Crystal record: RbScCdF6 (P312)

RbScCdF6 was derived from CsScCdCl6 (P312) by replacing Cl by F, then replacing Cs by Rb.

HSE06: hybrid DFT (our DFT code), gave the structure
r2SCAN: meta-GGA DFT (our DFT code), relaxed for itself
r2SCAN+SOC: meta-GGA DFT (our DFT code), relaxed for itself

Computing times, on virtual CPUs of a shared AMD EPYC server
Method | k-points | One run
HSE06 (our DFT code) | 5×5×4 | 57 s on 2 CPUs
r2SCAN (our DFT code) | 5×5×4 | 34 s on 1 CPU
r2SCAN+SOC (our DFT code) | 5×5×4 | 78 s on 1 CPU
mBEEF (VASP) | 5×5×4 | not given
r2SCANh (our DFT code) | 3×3×3 | 57 s on 1 CPU
HSE06+BSE (VASP) | 4×4×3 | not given
One run is the wall time to compute the 9-atom cell from scratch, at fixed geometry with those k-points, plus any analysis of its bands, orbitals and charges, which differs between methods. Semilocal runs correct the energies, forces and stresses of r2SCANh (our DFT code) for a coarse k-mesh, and a single run's time leaves them out. The time of a method with +BSE in its name includes its semilocal bands and screening, but not the run whose gap it borrows.

The crystal is trigonal (P312). Its primitive cell in POSCAR format:
RbScCdF6
1.0
5.819 0 0
-2.9095 5.0394 0
0 0 5.8941
F Sc Cd Rb
6 1 1 1
Direct
0.3959 0.0274 0.6904
0.9726 0.3684 0.6904
0.6316 0.6041 0.6904
0.9726 0.6041 0.3096
0.6316 0.0274 0.3096
0.3959 0.3684 0.3096
0.6667 0.3333 0.5
0.3333 0.6667 0.5
0 0 0

Rb has 6 F at 2.88 Å; Sc has 6 F at 2.03 Å; Cd has 6 F at 2.24 Å.

Property | Method and value
Band gap (eV) | HSE06 gives 7.31, r2SCAN gives 5.97, r2SCAN+SOC gives 5.96
Formation energy (eV/atom) | HSE06 gives −3.295, r2SCAN gives −3.386, r2SCAN+SOC gives −3.385
Volume per atom (Å³) | HSE06 gives 19.20, r2SCAN gives 18.74, r2SCAN+SOC gives 18.73
Harmonic-mean electron mass (m_e) | r2SCAN gives 0.693, r2SCAN+SOC gives 0.693

LDA in the program Quantum ESPRESSO disagrees on the volume per atom, giving 17.28 Å³. Excitons were added by the Bethe-Salpeter equation (HSE06+BSE, in VASP), on PBEsol bands moved rigidly to the gap of HSE06. In tests, such excitons' binding energies lay up to 35% above those of published calculations. The ions are held still. In a polar crystal their screening weakens the real binding, at times severalfold if it is well under 1 eV. The equation's k-mesh and limited bands can put its refractive index 5% off, or 10% near the absorption edge. HSE06's gap is often 1 to 3 eV too narrow in a wide-gap crystal, and about 1 eV in a thin film, which puts the excitons too low by as much, and an index up to 15% too high. In HSE06+BSE, the lowest direct exciton's binding energy is 2.28 eV, the lowest bright exciton's energy is 5.03 eV and the mean refractive index at 589 nm is 1.52. The binding energy counts from the smallest direct gap, and that exciton is bright.

At 0 K, HSE06 finds no imaginary vibration at the zone centre.